GeSn2SiO8 (P3)

This crystal was built from GeSi3O8 (P3; itself made from SiO2 by substitution) by replacing 66.7% of the Si by Sn in an ordered pattern.

PBE: plane-wave DFT (VASP), gave the structure
HSE06@PBE: hybrid DFT (GPAW), at the PBE geometry
MACE-MPA-0+D3(BJ): machine-learned potential, relaxed for itself

Computing times, on virtual CPUs of a shared server
Method | k-points | One run
PBE (VASP) | 6×6×3 | not given
LAK (VASP) | 6×6×3 | not given
HSE06@PBE (GPAW) | 3×3×2 | 3.2 min on 4 CPUs
MACE-MPA-0+D3(BJ) | n/a | under 1 s on 1 CPU
One run is the wall time to compute the 12-atom cell from scratch, at fixed geometry with those k-points, plus any analysis of its bands, orbitals and charges, which differs between methods.

A machine-learned potential finds that this structure, once disturbed, distorts and gains at least 26 meV per atom. In PBE, the valence edge lies off the points of symmetry and was only roughly located, which at times puts the hole mass 10% or more off.

Property | Method and value
Band gap (eV) | PBE gives 2.53, HSE06@PBE gives 4.31
Formation energy (eV/atom) | PBE gives −1.735, MACE-MPA-0+D3(BJ) gives −1.903
Volume per atom (Å³) | PBE gives 20.51, MACE-MPA-0+D3(BJ) gives 19.77
Harmonic-mean electron mass (m_e) | PBE gives 0.510
Harmonic-mean hole mass (m_e) | PBE gives 3.46

In PBE the gap is indirect; the valence edge is mainly O p; the conduction edge is mainly Sn s, O p and O s. The force field rigid-ion Morse has no result, as it relaxes the crystal to another structure.

At 0 K, MACE-MPA-0+D3(BJ) finds it unstable, with imaginary vibration at the zone centre (down to 93i cm⁻¹).

The crystal is trigonal (P3). Its primitive cell in extended XYZ format, in Å:
12
Lattice="2.7165 0 4.7052 -5.4331 0 0 0 -9.6283 0" pbc="T T T"
O -1.922 -9.62 0.113
O -0.889 -4.881 1.875
O 1.537 -4.881 2.998
O -1.853 -9.62 2.984
O -0.648 -4.881 4.537
O 0 -7.059 3.137
O -2.717 -2.341 1.568
O -4.374 -9.62 1.609
Sn 0 -8.99 3.137
Sn -2.717 -4.272 1.568
Si 0 -5.44 3.137
Ge -2.717 -0.606 1.568